Relaxed structures: In2Ga2P2SbAs

In In2Ga2P2SbAs, every In atom was replaced by Lu or Au. Each began in the structure of In2Ga2P2SbAs, and the atoms and the lattice relaxed within its symmetry.

In2Ga2P2SbAs (P2), relaxed in N12 (VASP):
{"group": "P2", "cell": {"a": 5.838, "b": 5.884, "c": 5.856, "beta": 90.26}, "sites": [["As", "1b", 0, 0.2692, 0.5], ["Ga", "2e", 0.2419, 0.493, 0.7693], ["In", "2e", 0.2422, 0.0087, 0.234], ["P", "1a", 0, 0.7292, 0], ["P", "1c", 0.5, 0.2685, 0], ["Sb", "1d", 0.5, 0.7297, 0.5]]}

In2Ga2P2SbAs (P2), relaxed in r2SCAN+rVV10 (our DFT code):
{"group": "P2", "cell": {"a": 5.853, "b": 5.91, "c": 5.866, "beta": 90.27}, "sites": [["As", "1b", 0, 0.2696, 0.5], ["Ga", "2e", 0.2421, 0.493, 0.7679], ["In", "2e", 0.2417, 0.0088, 0.2342], ["P", "1a", 0, 0.7274, 0], ["P", "1c", 0.5, 0.2694, 0], ["Sb", "1d", 0.5, 0.7301, 0.5]]}

Lu2Ga2P2SbAs (P2), relaxed in PBEsol (our DFT code):
{"group": "P2", "cell": {"a": 4.197, "b": 6.507, "c": 6.591, "beta": 91.0}, "sites": [["As", "1c", 0.5, 0.7961, 0], ["Ga", "2e", 0.2813, 0.5066, 0.7651], ["Lu", "2e", 0.0027, 0.9866, 0.2463], ["P", "1a", 0, 0.3102, 0], ["P", "1b", 0, 0.6841, 0.5], ["Sb", "1d", 0.5, 0.2232, 0.5]]}

Lu2Ga2P2SbAs (P2), relaxed in N12 (VASP):
{"group": "P2", "cell": {"a": 4.181, "b": 6.482, "c": 6.578, "beta": 91.15}, "sites": [["As", "1c", 0.5, 0.7915, 0], ["Ga", "2e", 0.2726, 0.5068, 0.7654], ["Lu", "2e", 0.0019, 0.987, 0.7536], ["P", "1a", 0, 0.3093, 0], ["P", "1b", 0, 0.6838, 0.5], ["Sb", "1d", 0.5, 0.2278, 0.5]]}

Lu2Ga2P2SbAs (P2), relaxed in r2SCAN+rVV10 (our DFT code):
{"group": "P2", "cell": {"a": 4.257, "b": 6.522, "c": 6.602, "beta": 90.9}, "sites": [["As", "1c", 0.5, 0.7917, 0], ["Ga", "2e", 0.2748, 0.506, 0.763], ["Lu", "2e", 0.009, 0.9881, 0.246], ["P", "1a", 0, 0.3123, 0], ["P", "1b", 0, 0.6847, 0.5], ["Sb", "1d", 0.5, 0.2231, 0.5]]}

Lu2Ga2P2SbAs (P2), relaxed in HSE06 (our DFT code):
{"group": "P2", "cell": {"a": 4.31, "b": 6.55, "c": 6.644, "beta": 90.91}, "sites": [["As", "1c", 0.5, 0.7883, 0], ["Ga", "2e", 0.2733, 0.5056, 0.7628], ["Lu", "2e", 0.0177, 0.9886, 0.2466], ["P", "1a", 0, 0.3124, 0], ["P", "1b", 0, 0.6847, 0.5], ["Sb", "1d", 0.5, 0.2261, 0.5]]}

Au2Ga2P2SbAs (P2), relaxed in PBEsol (our DFT code):
{"group": "P2", "cell": {"a": 5.448, "b": 5.993, "c": 5.512, "beta": 91.43}, "sites": [["As", "1b", 0, 0.2394, 0.5], ["Au", "2e", 0.2258, 0.0118, 0.1811], ["Ga", "2e", 0.2436, 0.4906, 0.7561], ["P", "1a", 0, 0.7133, 0], ["P", "1c", 0.5, 0.2699, 0], ["Sb", "1d", 0.5, 0.7727, 0.5]]}

Au2Ga2P2SbAs (P2), relaxed in LDA (VASP):
{"group": "P2", "cell": {"a": 5.394, "b": 5.964, "c": 5.467, "beta": 91.46}, "sites": [["As", "1b", 0, 0.2404, 0.5], ["Au", "2e", 0.2238, 0.0117, 0.1809], ["Ga", "2e", 0.245, 0.4907, 0.755], ["P", "1a", 0, 0.7108, 0], ["P", "1c", 0.5, 0.27, 0], ["Sb", "1d", 0.5, 0.7738, 0.5]]}

Au2Ga2P2SbAs (P2), relaxed in N12 (VASP):
{"group": "P2", "cell": {"a": 5.472, "b": 5.984, "c": 5.521, "beta": 91.56}, "sites": [["As", "1b", 0, 0.2424, 0.5], ["Au", "2e", 0.228, 0.0123, 0.1823], ["Ga", "2e", 0.2417, 0.4903, 0.7602], ["P", "1a", 0, 0.7147, 0], ["P", "1c", 0.5, 0.2709, 0], ["Sb", "1d", 0.5, 0.7668, 0.5]]}

Au2Ga2P2SbAs (P2), relaxed in r2SCAN+rVV10 (our DFT code):
{"group": "P2", "cell": {"a": 5.447, "b": 6.017, "c": 5.501, "beta": 91.39}, "sites": [["As", "1b", 0, 0.242, 0.5], ["Au", "2e", 0.227, 0.011, 0.1813], ["Ga", "2e", 0.2433, 0.4907, 0.756], ["P", "1a", 0, 0.7126, 0], ["P", "1c", 0.5, 0.2719, 0], ["Sb", "1d", 0.5, 0.7703, 0.5]]}

Au2Ga2P2SbAs (P2), relaxed in HSE06 (our DFT code):
{"group": "P2", "cell": {"a": 5.462, "b": 6.068, "c": 5.526, "beta": 91.43}, "sites": [["As", "1b", 0, 0.2414, 0.5], ["Au", "2e", 0.2297, 0.0107, 0.1804], ["Ga", "2e", 0.2414, 0.4908, 0.7575], ["P", "1a", 0, 0.715, 0], ["P", "1c", 0.5, 0.2732, 0], ["Sb", "1d", 0.5, 0.7675, 0.5]]}

Lu2Ga2P2SbAs (P2), held on the lattice of In2Ga2P2SbAs, relaxed in r2SCAN (our DFT code):
{"group": "P2", "cell": {"a": 5.877, "b": 5.931, "c": 5.889, "beta": 90.25}, "sites": [["As", "1b", 0, 0.2718, 0.5], ["Ga", "2e", 0.2415, 0.4914, 0.7661], ["Lu", "2e", 0.2337, 0.0124, 0.2191], ["P", "1a", 0, 0.7068, 0], ["P", "1c", 0.5, 0.2829, 0], ["Sb", "1d", 0.5, 0.731, 0.5]]}

Lu2Ga2P2SbAs (P2), held on the lattice of In2Ga2P2SbAs, relaxed in PBEsol (our DFT code):
{"group": "P2", "cell": {"a": 5.853, "b": 5.908, "c": 5.873, "beta": 90.32}, "sites": [["As", "1b", 0, 0.2695, 0.5], ["Ga", "2e", 0.2416, 0.4909, 0.7653], ["Lu", "2e", 0.2324, 0.0128, 0.2153], ["P", "1a", 0, 0.705, 0], ["P", "1c", 0.5, 0.2838, 0], ["Sb", "1d", 0.5, 0.7343, 0.5]]}

Lu2Ga2P2SbAs (P2), held on the lattice of In2Ga2P2SbAs, relaxed in N12 (VASP):
{"group": "P2", "cell": {"a": 5.837, "b": 5.884, "c": 5.856, "beta": 90.26}, "sites": [["As", "1b", 0, 0.271, 0.5], ["Ga", "2e", 0.2417, 0.4908, 0.7668], ["Lu", "2e", 0.2327, 0.0127, 0.2158], ["P", "1a", 0, 0.705, 0], ["P", "1c", 0.5, 0.2843, 0], ["Sb", "1d", 0.5, 0.7327, 0.5]]}

Lu2Ga2P2SbAs (P2), held on the lattice of In2Ga2P2SbAs, relaxed in r2SCAN+rVV10 (our DFT code):
{"group": "P2", "cell": {"a": 5.853, "b": 5.909, "c": 5.866, "beta": 90.26}, "sites": [["As", "1b", 0, 0.2717, 0.5], ["Ga", "2e", 0.2416, 0.4912, 0.7657], ["Lu", "2e", 0.2332, 0.0125, 0.2181], ["P", "1a", 0, 0.7058, 0], ["P", "1c", 0.5, 0.2834, 0], ["Sb", "1d", 0.5, 0.7318, 0.5]]}

Lu2Ga2P2SbAs (P2), held on the lattice of In2Ga2P2SbAs, relaxed in HSE06 (our DFT code):
{"group": "P2", "cell": {"a": 5.882, "b": 5.929, "c": 5.894, "beta": 90.25}, "sites": [["As", "1b", 0, 0.2738, 0.5], ["Ga", "2e", 0.2417, 0.4917, 0.7662], ["Lu", "2e", 0.2345, 0.0121, 0.2203], ["P", "1a", 0, 0.7065, 0], ["P", "1c", 0.5, 0.2837, 0], ["Sb", "1d", 0.5, 0.7284, 0.5]]}
